Relaxed structures: BaSrRhO3

In BaSrRhO3, one O atom in 18 (site 2 of 3) was replaced by N or S. All runs used one cell of 36 atoms, in which the atoms and the lattice relaxed.

N substituting for O (site 2 of 3) in BaSrRhO3 (C2/m), 1 in 18, relaxed in r2SCAN:
36
Lattice="-2.0829 -3.8827 7.2858 4.777 1.9416 7.2827 -6.8601 5.8245 0.0035" pbc="T T T"
O -2.56 1.941 1.37
O -0.565 0.001 1.977
Rh -0.553 1.942 1.959
O -5.394 3.879 2.508
Sr -2.946 3.822 3.092
Sr 0.852 -0.001 4.168
Sr -5.999 1.939 4.174
O -3.551 1.928 4.776
N -3.429 5.826 4.832
Rh -1.517 -1.932 5.331
O -1.513 0 5.315
Rh -1.519 1.932 5.328
O -1.491 3.873 5.303
O 0.48 1.937 5.92
O -6.379 3.89 5.926
Ba -3.915 -0.001 6.736
Ba 2.937 1.997 6.765
Ba -3.924 3.827 6.764
Ba -0.251 0.006 7.823
Ba -7.115 1.935 7.834
Ba -0.271 3.884 7.818
O 2.223 0.008 8.646
O -4.642 1.935 8.663
Rh -2.647 1.939 9.249
Rh -2.64 5.827 9.238
O -2.65 -0.001 9.263
O -2.656 3.884 9.262
O -0.616 -1.939 9.792
O -0.624 1.944 9.793
Sr 1.818 1.942 10.402
Sr -5.029 3.946 10.381
Sr -1.22 0.003 11.458
O 1.228 0.013 12.058
Rh -3.707 1.943 12.577
O -3.569 3.894 12.597
O -1.638 1.94 13.198

N substituting for O (site 2 of 3) in BaSrRhO3 (C2/m), 1 in 18, relaxed in PBEsol:
36
Lattice="-2.067 -3.8474 7.2275 4.7204 1.9237 7.2186 -6.7876 5.7713 0.009" pbc="T T T"
O -2.537 1.924 1.357
Rh -0.55 1.924 1.94
O -0.56 0.001 1.953
O -5.34 3.843 2.486
Sr -2.923 3.797 3.074
Sr 0.847 -0.001 4.135
Sr -5.937 1.92 4.148
O -3.519 1.91 4.743
N -3.418 5.772 4.796
Rh -1.508 -1.915 5.29
O -1.5 0 5.274
Rh -1.509 1.915 5.287
O -1.477 3.837 5.266
O 0.469 1.922 5.876
O -6.317 3.852 5.889
Ba -3.875 -0.001 6.688
Ba 2.902 1.972 6.699
Ba -3.887 3.8 6.706
Ba -0.255 0.006 7.757
Ba -7.046 1.916 7.773
Ba -0.273 3.85 7.753
O 2.19 0.007 8.568
O -4.602 1.916 8.591
O -2.63 -0.002 9.19
Rh -2.628 1.921 9.174
O -2.637 3.848 9.185
Rh -2.621 5.773 9.161
O -0.618 -1.921 9.705
O -0.623 1.926 9.709
Sr 1.79 1.925 10.311
Sr -4.989 3.899 10.302
Sr -1.215 0.004 11.368
O 1.204 0.012 11.959
Rh -3.669 1.925 12.481
O -3.54 3.858 12.5
O -1.617 1.922 13.097

S substituting for O (site 2 of 3) in BaSrRhO3 (C2/m), 1 in 18, relaxed in r2SCAN:
36
Lattice="-2.1121 -3.8763 7.3777 4.8428 1.9427 7.3765 -6.9568 5.8214 0.0067" pbc="T T T"
O -2.601 1.939 1.395
O -0.59 0.004 1.96
Rh -0.556 1.953 1.958
O -5.512 3.854 2.5
Sr -2.954 3.756 3.068
Sr 0.651 -0.005 4.179
Sr -6.058 1.964 4.23
O -3.584 1.946 4.831
S -3.664 5.826 4.846
Rh -1.548 -1.953 5.426
O -1.594 0.001 5.399
Rh -1.553 1.956 5.411
O -1.459 3.886 5.392
O 0.436 1.945 6.004
O -6.516 3.886 6.033
Ba -3.947 0.004 6.818
Ba 2.948 2.071 6.919
Ba -4.004 3.746 6.914
Ba -0.246 0.021 7.895
Ba -0.279 3.881 7.933
Ba -7.196 1.93 7.991
O 2.251 0.031 8.743
O -4.675 1.913 8.777
Rh -2.688 5.819 9.326
O -2.667 0.009 9.373
Rh -2.669 1.938 9.377
O -2.694 3.878 9.387
O -0.655 -1.911 9.865
O -0.632 1.952 9.93
Sr 1.831 1.947 10.547
Sr -5.074 4.03 10.46
Sr -1.207 -0.013 11.598
O 1.268 0.001 12.199
Rh -3.538 1.949 12.811
O -3.566 3.885 12.805
O -1.529 1.94 13.398

S substituting for O (site 2 of 3) in BaSrRhO3 (C2/m), 1 in 18, relaxed in PBEsol:
36
Lattice="-2.0957 -3.8434 7.318 4.7796 1.9261 7.3094 -6.8773 5.7719 0.0139" pbc="T T T"
O -2.575 1.923 1.381
O -0.587 0.003 1.936
Rh -0.553 1.936 1.938
O -5.447 3.823 2.484
Sr -2.925 3.727 3.047
Sr 0.639 -0.005 4.142
Sr -5.993 1.948 4.204
O -3.552 1.929 4.798
S -3.632 5.776 4.811
Rh -1.538 -1.934 5.385
O -1.586 0.001 5.359
Rh -1.543 1.938 5.37
O -1.45 3.851 5.351
O 0.429 1.927 5.958
O -6.443 3.855 5.994
Ba -3.907 0.004 6.771
Ba 2.907 2.052 6.853
Ba -3.964 3.716 6.859
Ba -0.251 0.021 7.829
Ba -7.121 1.914 7.929
Ba -0.284 3.848 7.865
O 2.214 0.03 8.657
O -4.635 1.897 8.709
Rh -2.666 5.77 9.244
O -2.646 0.008 9.297
Rh -2.647 1.922 9.299
O -2.671 3.846 9.309
O -0.654 -1.898 9.781
O -0.631 1.936 9.844
Sr -5.028 3.992 10.377
Sr 1.798 1.93 10.453
Sr -1.205 -0.012 11.504
O 1.237 0 12.098
Rh -3.512 1.932 12.711
O -3.54 3.854 12.704
O -1.52 1.923 13.294
